Relaxed structures: MgRhCoSi

Films of MgRhCoSi with (110) faces were cut to different thicknesses. Each has the bulk's composition, and bare surfaces. The in-plane lattice was held at the bulk's, and all atoms relaxed.

MgRhCoSi (F-43m), relaxed in PBEsol (VASP):
{"group": "F-43m", "cell": {"a": 5.806}, "sites": [["Co", "4c", 0.25, 0.25, 0.25], ["Mg", "4a", 0, 0, 0], ["Rh", "4d", 0.25, 0.25, 0.75], ["Si", "4b", 0, 0, 0.5]]}

The (110) surface of MgRhCoSi (F-43m), 4.1 Å film, relaxed in r2SCAN (VASP):
8
Lattice="5.812 0 0 0 4.1097 0 0 0 15.0529" pbc="T T F"
Mg 2.997 2.055 5.991
Rh 1.274 0 6.556
Si 5.727 2.055 6.691
Co 4.532 0 6.795
Co 1.626 2.055 8.258
Si 2.821 0 8.362
Rh 4.18 2.055 8.497
Mg 0.091 0 9.062

The (110) surface of MgRhCoSi (F-43m), 4.1 Å film, relaxed in PBEsol (VASP):
8
Lattice="5.8064 0 0 0 4.1057 0 0 0 15.0529" pbc="T T F"
Mg 2.988 2.053 5.975
Rh 1.267 0 6.565
Si 5.729 2.053 6.694
Co 4.532 0 6.798
Co 1.629 2.053 8.255
Si 2.826 0 8.359
Rh 4.17 2.053 8.488
Mg 0.085 0 9.078

The (110) surface of MgRhCoSi (F-43m), 6.2 Å film, relaxed in r2SCAN (VASP):
12
Lattice="5.812 0 0 0 4.1097 0 0 0 17.1059" pbc="T T F"
Mg 2.96 2.055 6.006
Rh 1.411 0 6.586
Co 4.428 0 6.645
Si 5.785 2.055 6.633
Si 2.879 0 8.553
Mg 5.81 0 8.553
Co 1.513 2.055 8.553
Rh 4.22 2.055 8.553
Rh 1.411 0 10.52
Co 4.428 0 10.461
Si 5.785 2.055 10.473
Mg 2.96 2.055 11.1

The (110) surface of MgRhCoSi (F-43m), 6.2 Å film, relaxed in PBEsol (VASP):
12
Lattice="5.8064 0 0 0 4.1057 0 0 0 17.1059" pbc="T T F"
Mg 2.96 2.053 5.978
Rh 1.409 0 6.586
Co 4.419 0 6.649
Si 5.784 2.053 6.646
Si 2.872 0 8.553
Mg 5.804 0 8.553
Co 1.521 2.053 8.553
Rh 4.206 2.053 8.553
Rh 1.409 0 10.52
Co 4.419 0 10.457
Si 5.784 2.053 10.46
Mg 2.96 2.053 11.128

The (110) surface of MgRhCoSi (F-43m), 8.2 Å film, relaxed in r2SCAN (VASP):
16
Lattice="5.812 0 0 0 4.1097 0 0 0 19.1588" pbc="T T F"
Mg 2.963 2.055 5.999
Rh 1.385 0 6.584
Si 5.792 2.055 6.558
Co 4.449 0 6.654
Si 2.881 0 8.482
Co 1.474 2.055 8.495
Rh 4.312 2.055 8.524
Mg 5.802 0 8.634
Mg 2.896 2.055 10.524
Rh 1.406 0 10.634
Co 4.38 0 10.664
Si 5.787 2.055 10.677
Co 1.543 2.055 12.505
Si 2.886 0 12.601
Rh 4.291 2.055 12.575
Mg 0.057 0 13.16

The (110) surface of MgRhCoSi (F-43m), 8.2 Å film, relaxed in PBEsol (VASP):
16
Lattice="5.8064 0 0 0 4.1057 0 0 0 19.1588" pbc="T T F"
Mg 2.96 2.053 5.965
Rh 1.384 0 6.587
Si 5.797 2.053 6.568
Co 4.442 0 6.659
Si 2.873 0 8.494
Co 1.479 2.053 8.489
Rh 4.299 2.053 8.509
Mg 5.797 0 8.64
Mg 2.894 2.053 10.519
Rh 1.396 0 10.65
Co 4.382 0 10.67
Si 5.776 2.053 10.665
Co 1.538 2.053 12.5
Si 2.894 0 12.591
Rh 4.288 2.053 12.572
Mg 0.057 0 13.194
